Relaxed structures: SrRh2Zn

Films of SrRh2Zn were cut with (10-10) or (11-20) faces. Each has the bulk's composition, and bare surfaces. Indices refer to the conventional cell of the ordered crystal (R-3m). The in-plane lattice was held at the bulk's, and all atoms relaxed.

SrRh2Zn (R-3m), relaxed in PBEsol:
{"group": "R-3m", "cell": {"a": 4.38, "c": 15.692}, "sites": [["Rh", "6c", 0, 0, 0.1803], ["Sr", "3a", 0, 0, 0], ["Zn", "3b", 0, 0, 0.5]]}

SrRh2Zn (R-3m), relaxed in r2SCAN+D3(BJ)-ATM:
{"group": "R-3m", "cell": {"a": 4.393, "c": 15.735}, "sites": [["Rh", "6c", 0, 0, 0.1803], ["Sr", "3a", 0, 0, 0], ["Zn", "3b", 0, 0, 0.5]]}

The (10-10) surface of SrRh2Zn (R-3m), 7.6 Å film, relaxed in r2SCAN:
24
Lattice="15.8435 0 0 0 4.4034 0 0 0 19.3219" pbc="T T F"
Zn 13.172 2.202 6.484
Rh 2.388 2.202 6.661
Sr 5.257 2.202 6.841
Rh 8.109 2.202 6.765
Zn 2.714 0 7.642
Rh 13.369 0 7.687
Rh 7.609 0 7.785
Sr 10.526 0 7.781
Sr 15.833 2.202 8.654
Rh 12.902 2.202 8.988
Rh 2.901 2.202 9.138
Zn 7.884 2.202 9.162
Rh 2.38 0 10.184
Zn 13.241 0 10.16
Rh 8.223 0 10.334
Sr 5.291 0 10.668
Sr 10.598 2.202 11.54
Rh 13.515 2.202 11.537
Rh 7.756 2.202 11.635
Zn 2.567 2.202 11.68
Sr 0.024 0 12.481
Rh 13.015 0 12.557
Rh 2.894 0 12.66
Zn 7.952 0 12.837

The (10-10) surface of SrRh2Zn (R-3m), 7.6 Å film, relaxed in PBEsol:
24
Lattice="15.692 0 0 0 4.3798 0 0 0 19.3219" pbc="T T F"
Zn 13.057 2.19 6.486
Rh 2.356 2.19 6.68
Sr 5.212 2.19 6.848
Rh 8.038 2.19 6.784
Zn 2.711 0 7.66
Rh 13.262 0 7.688
Rh 7.535 0 7.791
Sr 10.432 0 7.813
Sr 15.679 2.19 8.689
Rh 12.769 2.19 8.986
Rh 2.882 2.19 9.134
Zn 7.81 2.19 9.171
Rh 2.349 0 10.188
Zn 13.113 0 10.151
Rh 8.154 0 10.336
Sr 5.244 0 10.633
Sr 10.49 2.19 11.509
Rh 13.388 2.19 11.531
Rh 7.661 2.19 11.634
Zn 2.52 2.19 11.662
Sr 0.019 0 12.474
Rh 12.885 0 12.538
Rh 2.875 0 12.642
Zn 7.866 0 12.836

The (10-10) surface of SrRh2Zn (R-3m), 7.6 Å film, relaxed in r2SCAN+D3(BJ)-ATM:
24
Lattice="15.7335 0 0 0 4.3931 0 0 0 19.3219" pbc="T T F"
Zn 13.106 2.197 6.487
Rh 2.337 2.197 6.664
Sr 5.208 2.197 6.829
Rh 8.052 2.197 6.764
Zn 2.681 0 7.646
Rh 13.293 0 7.691
Rh 7.546 0 7.787
Sr 10.455 0 7.79
Sr 15.718 2.197 8.696
Rh 12.798 2.197 8.99
Rh 2.885 2.197 9.134
Zn 7.831 2.197 9.161
Rh 2.36 0 10.188
Zn 13.147 0 10.161
Rh 8.18 0 10.332
Sr 5.26 0 10.626
Sr 10.523 2.197 11.532
Rh 13.432 2.197 11.535
Rh 7.685 2.197 11.631
Zn 2.563 2.197 11.675
Sr 0.036 0 12.493
Rh 12.926 0 12.558
Rh 2.907 0 12.658
Zn 7.871 0 12.835

The (11-20) surface of SrRh2Zn (R-3m), 10.9 Å film, relaxed in r2SCAN:
20
Lattice="7.331 -0.0158 0 -2.0293 5.4987 0 0 0 21.7599" pbc="T T F"
Zn -1.015 2.749 6.408
Rh 4.717 0.718 6.591
Sr 2.651 2.741 6.558
Rh 0.585 4.765 6.591
Sr 0 0 8.61
Zn 3.666 -0.008 8.719
Rh 5.289 2.022 8.66
Rh 0.013 3.461 8.66
Rh 4.701 0.784 10.88
Zn -1.015 2.749 10.88
Sr 2.651 2.741 10.88
Rh 0.601 4.699 10.88
Zn 3.666 -0.008 13.041
Sr 0 0 13.15
Rh 5.289 2.022 13.1
Rh 0.013 3.461 13.1
Rh 4.717 0.718 15.169
Sr 2.651 2.741 15.202
Rh 0.585 4.765 15.169
Zn -1.015 2.749 15.352

The (11-20) surface of SrRh2Zn (R-3m), 10.9 Å film, relaxed in PBEsol:
20
Lattice="7.2757 -0.0004 0 -2.0025 5.4538 0 0 0 21.7599" pbc="T T F"
Zn -1.001 2.727 6.42
Rh 4.685 0.712 6.615
Sr 2.637 2.727 6.606
Rh 0.588 4.741 6.615
Sr 0 0 8.634
Zn 3.638 0 8.741
Rh 5.248 2.021 8.666
Rh 0.026 3.432 8.666
Rh 4.679 0.789 10.88
Zn -1.001 2.727 10.88
Sr 2.637 2.727 10.88
Rh 0.595 4.665 10.88
Zn 3.638 0 13.019
Sr 0 0 13.126
Rh 5.248 2.021 13.094
Rh 0.026 3.432 13.094
Rh 4.685 0.712 15.145
Rh 0.588 4.741 15.145
Sr 2.637 2.727 15.154
Zn -1.001 2.727 15.34

The (11-20) surface of SrRh2Zn (R-3m), 10.9 Å film, relaxed in r2SCAN+D3(BJ)-ATM:
20
Lattice="7.2964 0.0011 0 -2.0071 5.469 0 0 0 21.7599" pbc="T T F"
Zn -1.004 2.734 6.412
Rh 4.705 0.718 6.594
Sr 2.645 2.735 6.573
Rh 0.585 4.753 6.594
Sr 0 0 8.631
Zn 3.648 0.001 8.722
Rh 5.264 2.026 8.662
Rh 0.025 3.444 8.662
Rh 4.686 0.787 10.88
Zn -1.004 2.734 10.88
Sr 2.645 2.735 10.88
Rh 0.603 4.683 10.88
Zn 3.648 0.001 13.038
Sr 0 0 13.129
Rh 5.264 2.026 13.098
Rh 0.025 3.444 13.098
Rh 4.705 0.718 15.166
Sr 2.645 2.735 15.187
Rh 0.585 4.753 15.166
Zn -1.004 2.734 15.348
